Relaxed structures: ScAlN2

One point defect at a time was put into ScAlN2: N vacancy (site 3 of 4); Sc vacancy (site 2 of 3). The perfect cell has 32 atoms. Its lattice was held, and the atoms relaxed.

ScAlN2 (P2/m), relaxed in r2SCAN:
{"group": "P2/m", "cell": {"a": 5.267, "b": 3.035, "c": 10.066, "beta": 99.67}, "sites": [["Al", "1d", 0.5, 0, 0], ["Al", "1h", 0.5, 0.5, 0.5], ["Al", "2m", 0.2527, 0, 0.2535], ["N", "2m", 0.1274, 0, 0.8735], ["N", "2m", 0.3934, 0, 0.6199], ["N", "2n", 0.144, 0.5, 0.3707], ["N", "2n", 0.3772, 0.5, 0.1236], ["Sc", "1b", 0, 0.5, 0], ["Sc", "1c", 0, 0, 0.5], ["Sc", "2n", 0.2574, 0.5, 0.7499]]}

ScAlN2 (P2/m), relaxed in PBEsol:
{"group": "P2/m", "cell": {"a": 5.246, "b": 3.027, "c": 10.036, "beta": 99.57}, "sites": [["Al", "1d", 0.5, 0, 0], ["Al", "1h", 0.5, 0.5, 0.5], ["Al", "2m", 0.2511, 0, 0.2524], ["N", "2m", 0.127, 0, 0.8735], ["N", "2m", 0.3924, 0, 0.6201], ["N", "2n", 0.1425, 0.5, 0.3709], ["N", "2n", 0.3768, 0.5, 0.1237], ["Sc", "1b", 0, 0.5, 0], ["Sc", "1c", 0, 0, 0.5], ["Sc", "2n", 0.2575, 0.5, 0.7493]]}

ScAlN2 (P2/m), relaxed in r2SCAN+rVV10:
{"group": "P2/m", "cell": {"a": 5.258, "b": 3.031, "c": 10.051, "beta": 99.67}, "sites": [["Al", "1d", 0.5, 0, 0], ["Al", "1h", 0.5, 0.5, 0.5], ["Al", "2m", 0.2524, 0, 0.2532], ["N", "2m", 0.1272, 0, 0.8735], ["N", "2m", 0.3934, 0, 0.6199], ["N", "2n", 0.1439, 0.5, 0.3707], ["N", "2n", 0.3772, 0.5, 0.1236], ["Sc", "1b", 0, 0.5, 0], ["Sc", "1c", 0, 0, 0.5], ["Sc", "2n", 0.2573, 0.5, 0.7496]]}

A neutral N vacancy (site 3 of 4) in ScAlN2 (P2/m), 32-atom cell, relaxed in r2SCAN:
31
Lattice="0 -6.07 0 5.2668 -3.035 0.0171 -1.7234 3.035 9.9171" pbc="T T T"
Al 2.621 -3.035 0.011
N 1.777 -4.555 1.232
N 1.777 -1.515 1.232
N 4.377 -3.035 1.273
Al 0.906 -6.07 2.514
Sc 3.49 -4.546 2.51
Sc 3.49 -1.524 2.51
Al 0.967 -3.035 2.582
N 0.137 -4.552 3.667
N 0.137 -1.518 3.667
N 2.555 -6.07 3.765
N 2.564 -3.035 3.764
Al 1.78 -4.56 4.984
Sc -0.85 -3.035 4.957
Al 1.78 -1.51 4.984
Sc -0.852 0 4.96
N 1.017 -3.035 6.148
N 1.017 0 6.148
N 3.416 -4.555 6.264
N 3.416 -1.515 6.264
Al 2.642 -6.07 7.398
Sc 0.046 -4.56 7.426
Al 2.641 -3.035 7.413
Sc 0.046 -1.51 7.426
N 1.756 -4.546 8.716
N -0.849 -3.035 8.687
N 1.756 -1.524 8.716
N -0.853 0 8.682
Al 0.812 -3.035 9.85
Sc 3.535 -4.558 9.923
Sc 3.535 -1.512 9.923

A neutral N vacancy (site 3 of 4) in ScAlN2 (P2/m), 32-atom cell, relaxed in PBEsol:
31
Lattice="0 -6.0539 0 5.2456 -3.027 0.0214 -1.7082 3.027 9.8899" pbc="T T T"
Al 2.611 -3.027 0.013
N 1.769 -4.543 1.231
N 1.769 -1.511 1.231
N 4.361 -3.027 1.273
Al 0.895 -6.054 2.498
Sc 3.474 -4.531 2.514
Sc 3.474 -1.523 2.514
Al 0.956 -3.027 2.56
N 0.13 -4.54 3.658
N 0.13 -1.514 3.658
N 2.552 -6.054 3.754
N 2.562 -3.027 3.753
Sc -0.842 -3.027 4.945
Sc -0.844 0 4.95
Al 1.776 -4.547 4.972
Al 1.776 -1.507 4.972
N 1.013 -3.027 6.134
N 1.013 0 6.135
N 3.417 -4.542 6.247
N 3.417 -1.512 6.247
Al 2.645 -6.054 7.393
Sc 0.054 -4.547 7.404
Al 2.644 -3.027 7.407
Sc 0.054 -1.507 7.404
N 1.76 -4.533 8.695
N -0.843 -3.027 8.661
N 1.76 -1.521 8.695
N -0.841 0 8.659
Al 0.823 -3.027 9.828
Sc 3.531 -4.548 9.898
Sc 3.531 -1.506 9.898

A neutral N vacancy (site 3 of 4) in ScAlN2 (P2/m), 32-atom cell, relaxed in r2SCAN+rVV10:
31
Lattice="0 -6.0613 0 5.2577 -3.0306 0.0169 -1.7207 3.0306 9.9024" pbc="T T T"
Al 2.616 -3.031 0.011
N 1.774 -4.549 1.23
N 1.774 -1.513 1.23
N 4.37 -3.031 1.271
Al 0.904 -6.061 2.508
Sc 3.486 -4.54 2.507
Sc 3.486 -1.521 2.507
Al 0.965 -3.031 2.575
N 0.137 -4.546 3.661
N 0.137 -1.516 3.661
N 2.55 -6.061 3.759
N 2.56 -3.031 3.758
Sc -0.848 -3.031 4.95
Al 1.777 -4.553 4.976
Al 1.777 -1.508 4.976
Sc -0.851 0 4.953
N 1.015 -3.031 6.139
N 1.014 0 6.139
N 3.41 -4.548 6.254
N 3.41 -1.513 6.254
Al 2.639 -6.061 7.391
Sc 0.045 -4.553 7.414
Al 2.637 -3.031 7.404
Sc 0.045 -1.508 7.414
N 1.753 -4.539 8.703
N -0.85 -3.031 8.673
N 1.753 -1.523 8.703
N -0.851 0 8.669
Al 0.811 -3.031 9.836
Sc 3.527 -4.55 9.909
Sc 3.527 -1.511 9.909

A neutral Sc vacancy (site 2 of 3) in ScAlN2 (P2/m), 32-atom cell, spin-polarized, relaxed in r2SCAN:
31
Lattice="0 -6.07 0 5.2668 -3.035 0.0171 -1.7234 3.035 9.9171" pbc="T T T"
Sc 0.004 -4.553 0.042
N 1.759 -4.553 1.242
N 1.781 -1.518 1.211
N 4.403 -6.068 1.282
N 4.403 -3.037 1.282
Sc 3.499 -4.553 2.514
Al 0.891 -3.038 2.515
Sc 3.483 -1.517 2.501
Al 0.891 0.003 2.515
N 0.124 -4.553 3.7
N 0.126 -1.518 3.678
N 2.55 -6.07 3.764
N 2.55 -3.035 3.764
Al 1.77 -1.518 4.89
Al 1.767 -4.553 5.028
Sc -0.823 -3.072 5.046
Sc -0.823 0.037 5.046
N 1.062 -3.011 6.128
N 1.062 -0.024 6.128
N 3.33 -1.518 6.235
N 3.438 -4.553 6.263
Al 2.624 -3.034 7.396
Sc 0.063 -1.518 7.446
Al 2.624 -0.001 7.396
N 1.755 -4.553 8.713
N -0.855 -2.979 8.704
N 1.755 -1.517 8.712
N -0.855 -0.056 8.704
Sc -1.695 1.517 9.839
Al 0.856 -3.056 9.854
Al 0.856 0.021 9.854

A neutral Sc vacancy (site 2 of 3) in ScAlN2 (P2/m), 32-atom cell, spin-polarized, relaxed in PBEsol (doubtful):
31
Lattice="0 -6.0539 0 5.2456 -3.027 0.0214 -1.7082 3.027 9.8899" pbc="T T T"
Sc -0.003 -4.54 0.026
N 1.775 -1.513 1.211
N 4.396 -6.049 1.286
N 1.757 -4.54 1.254
N 4.396 -3.031 1.286
Al 0.891 -6.049 2.494
Sc 3.491 -4.54 2.518
Al 0.891 -3.032 2.494
Sc 3.473 -1.513 2.511
N 0.115 -4.54 3.691
N 0.118 -1.513 3.663
N 2.55 -6.053 3.751
N 2.55 -3.028 3.751
Al 1.757 -1.513 4.903
Al 1.75 -4.54 5.023
Sc -0.82 -3.067 5.043
Sc -0.82 0.04 5.043
N 1.049 -2.993 6.104
N 1.049 -0.034 6.104
N 3.432 -4.54 6.248
N 3.334 -1.513 6.227
Al 2.603 -3.05 7.403
Sc 0.068 -1.513 7.418
Al 2.603 0.023 7.403
N 1.788 -4.54 8.701
N -0.846 -2.973 8.679
N 1.754 -1.513 8.693
N -0.846 -0.054 8.679
Al 0.875 -3.075 9.799
Al 0.875 0.048 9.799
Sc -1.679 1.513 9.806

A neutral Sc vacancy (site 2 of 3) in ScAlN2 (P2/m), 32-atom cell, spin-polarized, relaxed in r2SCAN+rVV10:
31
Lattice="0 -6.0613 0 5.2577 -3.0306 0.0169 -1.7207 3.0306 9.9024" pbc="T T T"
Sc 0.003 -4.546 0.038
N 1.754 -4.546 1.241
N 1.774 -1.515 1.214
N 4.389 -6.059 1.275
N 4.389 -3.033 1.275
Sc 3.493 -4.546 2.512
Al 0.89 -3.032 2.509
Sc 3.478 -1.515 2.5
Al 0.89 0.002 2.509
N 0.123 -4.546 3.693
N 0.124 -1.515 3.672
N 2.546 -6.062 3.759
N 2.546 -3.03 3.759
Al 1.766 -1.515 4.884
Al 1.764 -4.546 5.022
Sc -0.823 -3.068 5.039
Sc -0.823 0.037 5.039
N 1.06 -3.007 6.121
N 1.06 -0.023 6.121
N 3.326 -1.515 6.228
N 3.433 -4.546 6.253
Al 2.621 -3.03 7.389
Sc 0.065 -1.515 7.432
Al 2.621 -0.001 7.389
N 1.75 -4.546 8.699
N -0.854 -2.976 8.688
N 1.752 -1.515 8.699
N -0.854 -0.054 8.688
Al 0.859 -3.05 9.841
Al 0.859 0.02 9.841
Sc -1.691 1.515 9.824
